Relaxed structures: ZnPtSe2

In ZnPtSe2, every Zn atom was replaced by Cr, Fe, Ni or Cd. Each began in the structure of ZnPtSe2, and the atoms and the lattice relaxed within its symmetry.

NiPtSe2 (P-3m1), held on the lattice of ZnPtSe2, relaxed in PBE (VASP):
{"group": "P-3m1", "cell": {"a": 4.142, "c": 5.31}, "sites": [["Ni", "1a", 0, 0, 0], ["Pt", "1b", 0, 0, 0.5], ["Se", "2d", "1/3", "2/3", 0.2463]]}
